Ti2Zr3Al (R32)

Ti2Zr3Al was modelled from Hf2Zr3Al (R32; itself made from HfZr by substitution) by replacing Hf by Ti.

The geometry is from PBEsol (VASP, 450 eV cutoff) under symmetry constraints. Values from the machine-learned potential PET-OMat-S follow a separate relaxation.

Computing times, on virtual CPUs of a shared server
Method | k-points | One run
PBEsol (VASP) | 8×8×8 | 3 min on 1 CPU
PET-OMat-S | n/a | under 1 s on 1 CPU
One run is the wall time to compute the 6-atom cell from scratch, at fixed geometry with those k-points, plus any analysis of its bands, orbitals and charges, which differs between methods.

The density of states is a broadened average over interpolated bands, and can be 20% or more from the value at the Fermi level itself.

Method | Formation energy (eV/atom) | Volume per atom (Å³) | Bulk modulus (GPa) | Density of states at E_F (states/eV per atom)
PBEsol | −0.067 | 19.45 | n/a | 1.10
PET-OMat-S | −0.072 | 20.14 | 91 | n/a

It has no band gap in PBEsol, and the states at the Fermi level are mainly Ti d and Zr d.

At 0 K, PET-OMat-S finds no imaginary vibration in a supercell of 48 atoms.

data_Ti2Zr3Al
_symmetry_space_group_name_H-M 'R32'
_symmetry_Int_Tables_number 155
_cell_length_a 5.272
_cell_length_b 5.272
_cell_length_c 14.544
_cell_angle_alpha 90
_cell_angle_beta 90
_cell_angle_gamma 120
loop_
_atom_site_label
_atom_site_fract_x
_atom_site_fract_y
_atom_site_fract_z
Al1 0 0 0
Zr1 0 0.3433 0.5
Ti1 0 0 0.3339